Crystal record: Mo2IrPt5 (Amm2)

Mo2IrPt5 was derived from MoIr3 (P63/mmc) by replacing 83.3% of the Ir by Pt in an ordered pattern.

VASP relaxed the cell in r2SCAN, with PBE PAW potentials (Mo_sv, Ir, Pt), a 450 eV cutoff, Gaussian smearing of 0.1 eV. That geometry also served for the hybrid HSE06 (VASP). A copy was also relaxed with PBEsol (VASP) and the machine-learned potential MACE-MPA-0.

Computing times, on virtual CPUs of a shared Intel Xeon server
Method | k-points | One run
r2SCAN (VASP) | 8×8×9 | not given
r2SCAN (GPAW) | 8×8×9 | 5.2 min on 8 CPUs
PBEsol (VASP) | 8×8×9 | not given
revTPSS (VASP) | 8×8×9 | not given
OFR2 (VASP) | 8×8×9 | not given
HSE06 (VASP) | 6×6×8 | not given
MACE-MPA-0 | n/a | under 1 s on 1 CPU
One run is the wall time to compute the 8-atom cell from scratch, at fixed geometry with those k-points, plus any analysis of its bands, orbitals and charges, which differs between methods. HSE06 (VASP) takes its exact exchange from every second k-point along each axis.

HSE06 tends to make a metal's bands too wide and its moments too large, so a GGA is often nearer to measurement. The density of states is a broadened average over interpolated bands, and can be 20% or more from the value at the Fermi level itself.

The crystal is orthorhombic (Amm2). Its primitive cell in POSCAR format:
Mo2IrPt5
1.0
5.5385 -0.0223 0
-2.7886 4.7853 0
0 0 4.5857
Mo Pt Ir
2 5 1
Direct
0.3301 0.6699 0.75
0.6686 0.3314 0.25
0.8275 0.6613 0.75
0.1721 0.3387 0.25
0.8275 0.1725 0.75
0.3387 0.1725 0.75
0.6613 0.8279 0.25
0.1743 0.8257 0.25

At 0 K, MACE-MPA-0 finds no imaginary vibration in a supercell of 64 atoms. Its r2SCAN energy of mixing from MoIr3 and MoPt3 in the P63/mmc structure is +34 meV/atom.

Property | Method and value
Formation energy (eV/atom) | r2SCAN gives −0.238, PBEsol gives −0.245, MACE-MPA-0 gives −0.240
Volume per atom (Å³) | r2SCAN gives 15.16, PBEsol gives 14.88, MACE-MPA-0 gives 15.10
Bulk modulus (GPa) | MACE-MPA-0 gives 285
Density of states within 0.4 eV of E_F (states/eV per atom) | r2SCAN gives 0.85, HSE06 gives 0.52, PBEsol gives 0.92

It has no band gap in r2SCAN, and the states at the Fermi level are mainly Pt d and Mo d. It has none in HSE06 either.